Relaxed structures: RhAsS

Films of RhAsS with (010) faces were cut to different thicknesses. Each has the bulk's composition, and bare surfaces. The in-plane lattice was held at the bulk's, and all atoms relaxed.

RhAsS (Pca21), relaxed in HSE06:
{"group": "Pca2_1", "cell": {"a": 5.772, "b": 5.782, "c": 5.765}, "sites": [["As", "4a", 0.1148, 0.6338, 0.1142], ["Rh", "4a", 0.0012, 0.2457, 0.9999], ["S", "4a", 0.1129, 0.137, 0.3871]]}

The (010) surface of RhAsS (Pca21), 5.8 Å film, relaxed in HSE06:
12
Lattice="5.7625 0 0 0 5.7688 0 0 0 17.2323" pbc="T T F"
As 2.182 3.584 6.573
As 5.063 5.069 6.573
Rh 0.038 2.918 7.357
Rh 2.919 5.735 7.357
S 0.655 0.652 7.798
S 3.536 2.232 7.798
S 0.655 3.537 9.435
S 3.536 5.117 9.435
Rh 0.038 0.034 9.876
Rh 2.919 2.851 9.876
As 2.182 0.7 10.659
As 5.063 2.184 10.659

The (010) surface of RhAsS (Pca21), 5.8 Å film, relaxed in PBEsol:
12
Lattice="5.7521 0 0 0 5.7588 0 0 0 17.2323" pbc="T T F"
As 2.16 3.607 6.583
As 5.037 5.031 6.583
Rh 0.035 2.904 7.373
Rh 2.911 5.734 7.373
S 0.674 0.662 7.772
S 3.55 2.217 7.772
S 0.674 3.542 9.46
S 3.55 5.097 9.46
Rh 0.035 0.025 9.859
Rh 2.911 2.855 9.859
As 2.16 0.727 10.649
As 5.037 2.152 10.649

The (010) surface of RhAsS (Pca21), 5.8 Å film, relaxed in r2SCAN:
12
Lattice="5.7993 0 0 0 5.8087 0 0 0 17.2323" pbc="T T F"
As 2.19 3.616 6.563
As 5.089 5.097 6.563
Rh 0.042 2.951 7.35
Rh 2.942 5.762 7.35
S 0.661 0.661 7.772
S 3.56 2.243 7.772
S 0.661 3.565 9.46
S 3.56 5.148 9.46
Rh 0.042 0.047 9.882
Rh 2.942 2.857 9.882
As 2.19 0.711 10.67
As 5.089 2.193 10.67

The (010) surface of RhAsS (Pca21), 11.5 Å film, relaxed in HSE06:
24
Lattice="5.7625 0 0 0 5.7688 0 0 0 22.9975" pbc="T T F"
As 2.159 3.593 6.567
As 5.04 5.06 6.567
Rh 0.025 2.92 7.345
Rh 2.906 5.733 7.345
S 0.641 0.65 7.798
S 3.523 2.235 7.798
S 0.664 3.541 9.389
S 3.545 5.112 9.389
Rh 0.019 0.003 10.027
Rh 2.9 2.881 10.027
As 2.24 0.659 10.723
As 5.121 2.225 10.723
As 2.24 3.544 12.275
As 5.121 5.109 12.275
Rh 0.019 2.888 12.971
Rh 2.9 5.766 12.971
S 0.664 0.657 13.609
S 3.545 2.228 13.609
S 0.641 3.534 15.199
S 3.523 5.119 15.199
Rh 0.025 0.036 15.653
Rh 2.906 2.848 15.653
As 2.159 0.709 16.431
As 5.04 2.175 16.431

The (010) surface of RhAsS (Pca21), 11.5 Å film, relaxed in PBEsol:
24
Lattice="5.7521 0 0 0 5.7588 0 0 0 22.9975" pbc="T T F"
As 2.133 3.613 6.579
As 5.009 5.025 6.579
Rh 0.015 2.904 7.358
Rh 2.891 5.735 7.358
S 0.651 0.654 7.791
S 3.527 2.225 7.791
S 0.681 3.545 9.389
S 3.557 5.093 9.389
Rh 2.899 2.887 10.02
Rh 0.023 5.752 10.02
As 2.235 0.667 10.732
As 5.111 2.213 10.732
As 2.235 3.546 12.266
As 5.111 5.092 12.266
Rh 2.899 0.007 12.978
Rh 0.023 2.872 12.978
S 0.681 0.666 13.609
S 3.557 2.214 13.609
S 0.651 3.534 15.206
S 3.527 5.104 15.206
Rh 0.015 0.024 15.64
Rh 2.891 2.855 15.64
As 2.133 0.733 16.418
As 5.009 2.146 16.418

The (010) surface of RhAsS (Pca21), 11.5 Å film, relaxed in r2SCAN:
24
Lattice="5.7993 0 0 0 5.8087 0 0 0 22.9975" pbc="T T F"
As 2.173 3.622 6.539
As 5.073 5.091 6.539
Rh 0.033 2.954 7.316
Rh 2.933 5.759 7.316
S 0.652 0.658 7.758
S 3.552 2.247 7.758
S 0.662 3.569 9.378
S 3.562 5.144 9.378
Rh 0.016 0.011 10.026
Rh 2.916 2.893 10.026
As 2.248 0.662 10.72
As 5.148 2.242 10.72
As 2.248 3.566 12.277
As 5.148 5.147 12.277
Rh 0.016 2.915 12.972
Rh 2.916 5.798 12.972
S 0.662 0.665 13.62
S 3.562 2.239 13.62
S 0.652 3.562 15.24
S 3.552 5.151 15.24
Rh 0.033 0.049 15.682
Rh 2.933 2.855 15.682
As 2.173 0.717 16.458
As 5.073 2.187 16.458

The (010) surface of RhAsS (Pca21), 17.3 Å film, relaxed in HSE06:
36
Lattice="5.7625 0 0 0 5.7688 0 0 0 28.7627" pbc="T T F"
As 2.148 3.596 6.561
As 5.029 5.057 6.561
Rh 0.016 2.92 7.339
Rh 2.897 5.733 7.339
S 0.633 0.65 7.788
S 3.514 2.235 7.788
S 0.657 3.54 9.383
S 3.538 5.113 9.383
Rh 2.891 2.886 10.018
Rh 0.009 5.767 10.018
As 2.229 0.663 10.717
As 5.111 2.221 10.717
As 2.242 3.543 12.266
As 5.124 5.111 12.266
Rh 2.901 0.001 12.96
Rh 0.02 2.883 12.96
S 0.668 0.654 13.592
S 3.549 2.231 13.592
S 0.668 3.538 15.17
S 3.549 5.115 15.17
Rh 2.901 2.886 15.802
Rh 0.02 5.767 15.802
As 2.242 0.658 16.497
As 5.124 2.226 16.497
As 2.229 3.548 18.046
As 5.111 5.106 18.046
Rh 2.891 0.002 18.745
Rh 0.009 2.883 18.745
S 0.657 0.656 19.38
S 3.538 2.228 19.38
S 0.633 3.534 20.975
S 3.514 5.119 20.975
Rh 0.016 0.036 21.423
Rh 2.897 2.849 21.423
As 2.148 0.712 22.202
As 5.029 2.173 22.202

The (010) surface of RhAsS (Pca21), 17.3 Å film, relaxed in PBEsol:
36
Lattice="5.7521 0 0 0 5.7588 0 0 0 28.7627" pbc="T T F"
As 2.118 3.616 6.583
As 4.994 5.022 6.583
Rh 0.002 2.904 7.362
Rh 2.878 5.735 7.362
S 0.639 0.655 7.79
S 3.515 2.225 7.79
S 0.671 3.545 9.392
S 3.548 5.093 9.392
Rh 2.886 2.891 10.019
Rh 0.009 5.747 10.019
As 2.221 0.672 10.733
As 5.097 2.207 10.733
As 2.238 3.545 12.267
As 5.114 5.094 12.267
Rh 2.901 0.011 12.975
Rh 0.025 2.869 12.975
S 0.684 0.662 13.605
S 3.56 2.217 13.605
S 0.684 3.542 15.157
S 3.56 5.097 15.157
Rh 2.901 2.89 15.788
Rh 0.025 5.748 15.788
As 2.238 0.665 16.496
As 5.114 2.214 16.496
As 2.221 3.551 18.03
As 5.097 5.087 18.03
Rh 2.886 0.012 18.744
Rh 0.009 2.868 18.744
S 0.671 0.666 19.371
S 3.548 2.214 19.371
S 0.639 3.534 20.973
S 3.515 5.104 20.973
Rh 0.002 0.024 21.4
Rh 2.878 2.855 21.4
As 2.118 0.737 22.18
As 4.994 2.143 22.18

The (010) surface of RhAsS (Pca21), 17.3 Å film, relaxed in r2SCAN:
36
Lattice="5.7993 0 0 0 5.8087 0 0 0 28.7627" pbc="T T F"
As 2.164 3.625 6.516
As 5.063 5.088 6.516
Rh 0.026 2.954 7.294
Rh 2.925 5.759 7.294
S 0.645 0.658 7.73
S 3.545 2.246 7.73
S 0.657 3.569 9.354
S 3.557 5.144 9.354
Rh 0.007 0.006 9.998
Rh 2.907 2.899 9.998
As 2.239 0.666 10.695
As 5.139 2.238 10.695
As 2.254 3.564 12.253
As 5.153 5.149 12.253
Rh 0.019 2.91 12.943
Rh 2.918 5.803 12.943
S 0.668 0.661 13.589
S 3.567 2.243 13.589
S 0.668 3.566 15.173
S 3.567 5.147 15.173
Rh 0.019 0.006 15.819
Rh 2.918 2.898 15.819
As 2.254 0.66 16.51
As 5.153 2.244 16.51
As 2.239 3.571 18.067
As 5.139 5.142 18.067
Rh 0.007 2.91 18.764
Rh 2.907 5.803 18.764
S 0.657 0.665 19.408
S 3.557 2.239 19.408
S 0.645 3.562 21.033
S 3.545 5.151 21.033
Rh 0.026 0.049 21.469
Rh 2.925 2.855 21.469
As 2.164 0.72 22.247
As 5.063 2.184 22.247
